Computed properties of HfZr4Ga (P4/mmm)

HfZr4Ga was derived from HfZr4Zn (P4/mmm) by replacing Zn by Ga.

How was it computed?
r2SCAN: meta-GGA DFT (our DFT code), gave the structure
PBEsol: plane-wave DFT (our DFT code), relaxed for itself

Computing times, on virtual CPUs of a shared Intel Xeon server
Method | k-points | One run
r2SCAN (our DFT code) | 12×12×3 | 1.9 min on 1 CPU
PBEsol (our DFT code) | 12×12×3 | 42 s on 1 CPU
LAK (VASP) | 12×12×3 | not given
HSE06 (our DFT code) | 10×10×3 | 2.3 min on 6 CPUs
HISS+SOC (our DFT code) | 10×10×3 | 4 min on 16 CPUs
One run is the wall time to compute the 6-atom cell from scratch, at fixed geometry with those k-points, plus any analysis of its bands, orbitals and charges, which differs between methods.

The plasma energy is the unscreened one, from the bands' slopes on the Fermi surface, which was sampled on a fine grid of its own, and not on the k-mesh. It is not the plasmon's energy, which is shifted by transitions between bands. Among metals that have been measured, Drude fits to optical data mostly come within 10% of such values for simple and noble metals. They are up to about 40% lower for transition metals and their compounds, and lower still for strongly correlated ones. The mean over directions is a root mean square, and can be far from the value in any one direction: here the values in the basal plane and along c differ by a factor of up to 1.6. Spin-orbit coupling can matter with Hf: in tests on metals with 5d elements, it lowered the plasma energy by 5% typically and 17% at most. The resistivity is only the part that phonons cause in a perfect, ordered crystal, by the Boltzmann equation with harmonic phonons and no thermal expansion. In tests, half of 74 compounds measured 1.1 to 2 times r2SCAN's value, or 1.2 to 2.1 times PBEsol's, in part from their defects. A quarter measured more, carbides often several times as much, and a few about a third less than was computed. Spin-orbit coupling is left out, and can matter with Hf: in tests with Ta, W, Re, Ir and Pt, leaving it out put the resistivity 4 to 36% low. With a mean free path under about 3 nm a real metal's resistivity begins to saturate. That is left out, and may be why PBEsol puts titanium's and vanadium's about 25% high. Vanadium's is 60% high in r2SCAN, which makes its coupling too strong. The mean over directions is the inverse of the mean conductivity, and is near a polycrystal's value.

Where are the atoms?
The crystal is tetragonal (P4/mmm). Its primitive cell in JSON:
{"lattice_angstrom": [[3.1688, 0.0, 0.0], [0.0, 3.1688, 0.0], [0.0, 0.0, 12.9822]], "species": ["Ga", "Zr", "Zr", "Zr", "Zr", "Hf"], "fractional": [[0.5, 0.5, 0.5], [0.0, 0.0, 0.3535], [0.0, 0.0, 0.6465], [0.5, 0.5, 0.1722], [0.5, 0.5, 0.8278], [0.0, 0.0, 0.0]]}

What does the calculation predict?
Method | Formation energy (eV/atom) | Volume per atom (Å³) | Resistivity from phonons at 300 K (mean over directions), in μΩ cm | Drude plasma energy (mean over directions), in eV
r2SCAN | −0.157 | 21.73 | 56.9 | 4.12
PBEsol | −0.168 | 20.86 | 51.8 | 4.33

It has no band gap in r2SCAN, and the states at the Fermi level are mainly Zr d. It has none in HSE06 or HISS+SOC either.

What is known of its stability?
At 0 K, r2SCAN finds no imaginary vibration in a supercell of 192 atoms, though the machine-learned potential PET-MAD-S 1.6 finds a vibration that is very soft or unstable.